Relaxed structures: YSi

In YSi, one Si atom in 16 was replaced by As or In. All runs used one cell of 32 atoms, in which the atoms and the lattice relaxed.

As substituting for Si in YSi (Cmcm), 1 in 16, relaxed in r2SCAN:
{"group": "Fmm2", "cell": {"a": 8.54, "b": 15.427, "c": 21.153}, "sites": [["As", "4a", 0, 0, 0.3578], ["Si", "4a", 0, 0, 0.8509], ["Si", "8b", 0.25, 0.25, 0.0997], ["Si", "8c", 0, 0.1236, 0.775], ["Si", "8c", 0, 0.1309, 0.2703], ["Si", "8c", 0, 0.2489, 0.8497], ["Si", "8d", 0.2496, 0, 0.6009], ["Si", "16e", 0.2498, 0.125, 0.5245], ["Y", "4a", 0, 0, 0.4946], ["Y", "4a", 0, 0, 0.9924], ["Y", "8b", 0.25, 0.25, 0.2416], ["Y", "8c", 0, 0.1246, 0.6329], ["Y", "8c", 0, 0.125, 0.1321], ["Y", "8c", 0, 0.2492, 0.9921], ["Y", "8d", 0.2465, 0, 0.2433], ["Y", "16e", 0.2487, 0.1255, 0.3827]]}

As substituting for Si in YSi (Cmcm), 1 in 16, relaxed in PBEsol:
{"group": "Fmm2", "cell": {"a": 8.45, "b": 15.26, "c": 20.927}, "sites": [["As", "4a", 0, 0, 0.1438], ["Si", "4a", 0, 0, 0.6488], ["Si", "8b", 0.25, 0.25, 0.3998], ["Si", "8c", 0, 0.124, 0.7254], ["Si", "8c", 0, 0.1296, 0.2291], ["Si", "8c", 0, 0.2491, 0.6498], ["Si", "8d", 0.2495, 0, 0.8989], ["Si", "16e", 0.2498, 0.125, 0.9758], ["Y", "4a", 0, 0, 0.0059], ["Y", "4a", 0, 0, 0.5076], ["Y", "8b", 0.25, 0.25, 0.2581], ["Y", "8c", 0, 0.1248, 0.8672], ["Y", "8c", 0, 0.1249, 0.3678], ["Y", "8c", 0, 0.2495, 0.5078], ["Y", "8d", 0.2475, 0, 0.2569], ["Y", "16e", 0.2491, 0.1255, 0.1173]]}

In substituting for Si in YSi (Cmcm), 1 in 16, relaxed in r2SCAN:
{"group": "Fmm2", "cell": {"a": 8.609, "b": 15.485, "c": 21.255}, "sites": [["In", "4a", 0, 0, 0.355], ["Si", "4a", 0, 0, 0.8499], ["Si", "8b", 0.25, 0.25, 0.1005], ["Si", "8c", 0, 0.1248, 0.7748], ["Si", "8c", 0, 0.1285, 0.2715], ["Si", "8c", 0, 0.2481, 0.3486], ["Si", "8d", 0.2487, 0, 0.1004], ["Si", "16e", 0.2491, 0.1252, 0.0251], ["Y", "4a", 0, 0, 0.4973], ["Y", "4a", 0, 0, 0.9925], ["Y", "8b", 0.25, 0.25, 0.2412], ["Y", "8c", 0, 0.1247, 0.6329], ["Y", "8c", 0, 0.1253, 0.1321], ["Y", "8c", 0, 0.2491, 0.4924], ["Y", "8d", 0.2484, 0, 0.7418], ["Y", "16e", 0.2425, 0.129, 0.8831]]}

In substituting for Si in YSi (Cmcm), 1 in 16, relaxed in PBEsol:
{"group": "Fmm2", "cell": {"a": 8.501, "b": 15.341, "c": 21.048}, "sites": [["In", "4a", 0, 0, 0.1449], ["Si", "4a", 0, 0, 0.6499], ["Si", "8b", 0.25, 0.25, 0.3993], ["Si", "8c", 0, 0.1249, 0.7253], ["Si", "8c", 0, 0.1281, 0.2287], ["Si", "8c", 0, 0.2479, 0.151], ["Si", "8d", 0.2486, 0, 0.3994], ["Si", "16e", 0.249, 0.1252, 0.4752], ["Y", "4a", 0, 0, 0.0027], ["Y", "4a", 0, 0, 0.5075], ["Y", "8b", 0.25, 0.25, 0.2588], ["Y", "8c", 0, 0.1249, 0.8671], ["Y", "8c", 0, 0.1254, 0.368], ["Y", "8c", 0, 0.249, 0.0076], ["Y", "8d", 0.2483, 0, 0.7584], ["Y", "16e", 0.2425, 0.1291, 0.6167]]}
